Relaxed structures: Si2GeSn

One point defect at a time was put into Si2GeSn: Si vacancy (next to 1 Ge and 3 Sn); Sn vacancy; Si-on-Sn antisite. The perfect cell has 36 atoms. Its lattice was held, and the atoms relaxed.

A neutral Si vacancy (next to 1 Ge and 3 Sn) in Si2GeSn (P3m1), 36-atom cell, relaxed in r2SCAN (VASP):
{"group": "R3m", "cell": {"a": 12.212, "c": 20.244}, "sites": [["Ge", "3a", 0, 0, 0.0347], ["Ge", "3a", 0, 0, 0.3661], ["Ge", "3a", 0, 0, 0.6921], ["Ge", "18c", 0.0011, 0.3337, 0.3684], ["Si", "3a", 0, 0, 0.2474], ["Si", "3a", 0, 0, 0.9155], ["Si", "9b", 0.1091, 0.2183, 0.7376], ["Si", "9b", 0.1101, 0.2202, 0.4067], ["Si", "9b", 0.1107, 0.5553, 0.7382], ["Si", "18c", 0.0012, 0.3267, 0.5818], ["Sn", "9b", 0.0951, 0.1901, 0.5372], ["Sn", "9b", 0.11, 0.555, 0.8673], ["Sn", "9b", 0.1108, 0.2217, 0.8667]]}

A neutral Si vacancy (next to 1 Ge and 3 Sn) in Si2GeSn (P3m1), 36-atom cell, relaxed in PBE (GPAW):
{"group": "R3m", "cell": {"a": 12.344, "c": 20.414}, "sites": [["Ge", "3a", 0, 0, 0.0348], ["Ge", "3a", 0, 0, 0.3667], ["Ge", "3a", 0, 0, 0.691], ["Ge", "18c", 0.0002, 0.3343, 0.035], ["Si", "3a", 0, 0, 0.2473], ["Si", "3a", 0, 0, 0.915], ["Si", "9b", 0.1094, 0.2189, 0.7369], ["Si", "9b", 0.11, 0.22, 0.4074], ["Si", "9b", 0.1109, 0.5554, 0.7384], ["Si", "18c", 0.0015, 0.3274, 0.5814], ["Sn", "9b", 0.0949, 0.1898, 0.5384], ["Sn", "9b", 0.11, 0.555, 0.8676], ["Sn", "9b", 0.1107, 0.2213, 0.8663]]}

A neutral Sn vacancy in Si2GeSn (P3m1), 36-atom cell, relaxed in r2SCAN (VASP):
{"group": "R3m", "cell": {"a": 12.212, "c": 20.244}, "sites": [["Ge", "9b", 0.2165, 0.1083, 0.1419], ["Ge", "9b", 0.2216, 0.1108, 0.8127], ["Ge", "9b", 0.2218, 0.4437, 0.1472], ["Si", "3a", 0, 0, 0.1866], ["Si", "3a", 0, 0, 0.5171], ["Si", "3a", 0, 0, 0.8518], ["Si", "9b", 0.16, 0.08, 0.0216], ["Si", "9b", 0.2209, 0.4417, 0.0276], ["Si", "9b", 0.2217, 0.4433, 0.3591], ["Si", "18c", 0.0027, 0.3343, 0.8496], ["Sn", "3a", 0, 0, 0.3141], ["Sn", "3a", 0, 0, 0.6458], ["Sn", "18c", 0.0147, 0.3454, 0.6465]]}

A neutral Sn vacancy in Si2GeSn (P3m1), 36-atom cell, relaxed in PBE (GPAW):
{"group": "R3m", "cell": {"a": 12.344, "c": 20.414}, "sites": [["Ge", "9b", 0.2162, 0.1081, 0.141], ["Ge", "9b", 0.221, 0.1105, 0.8134], ["Ge", "9b", 0.2218, 0.4437, 0.1473], ["Si", "3a", 0, 0, 0.1862], ["Si", "3a", 0, 0, 0.5173], ["Si", "3a", 0, 0, 0.8552], ["Si", "9b", 0.1538, 0.0769, 0.02], ["Si", "9b", 0.2206, 0.4412, 0.0273], ["Si", "9b", 0.2216, 0.4432, 0.3591], ["Si", "18c", 0.0029, 0.3345, 0.8496], ["Sn", "3a", 0, 0, 0.3139], ["Sn", "3a", 0, 0, 0.6462], ["Sn", "18c", 0.0156, 0.3455, 0.6468]]}

A neutral Si-on-Sn antisite in Si2GeSn (P3m1), 36-atom cell, relaxed in PBE (GPAW):
{"group": "R3m", "cell": {"a": 12.344, "c": 20.414}, "sites": [["Ge", "9b", 0.2198, 0.1099, 0.143], ["Ge", "9b", 0.2208, 0.1104, 0.8147], ["Ge", "9b", 0.2219, 0.1109, 0.479], ["Si", "3a", 0, 0, 0.1831], ["Si", "3a", 0, 0, 0.5169], ["Si", "3a", 0, 0, 0.8587], ["Si", "3a", 0, 0, 0.9795], ["Si", "9b", 0.2076, 0.1038, 0.0218], ["Si", "9b", 0.2213, 0.1106, 0.694], ["Si", "9b", 0.2217, 0.1109, 0.3593], ["Si", "18c", 0.0002, 0.3322, 0.1827], ["Sn", "3a", 0, 0, 0.3118], ["Sn", "3a", 0, 0, 0.6456], ["Sn", "18c", 0.0002, 0.3318, 0.9788]]}
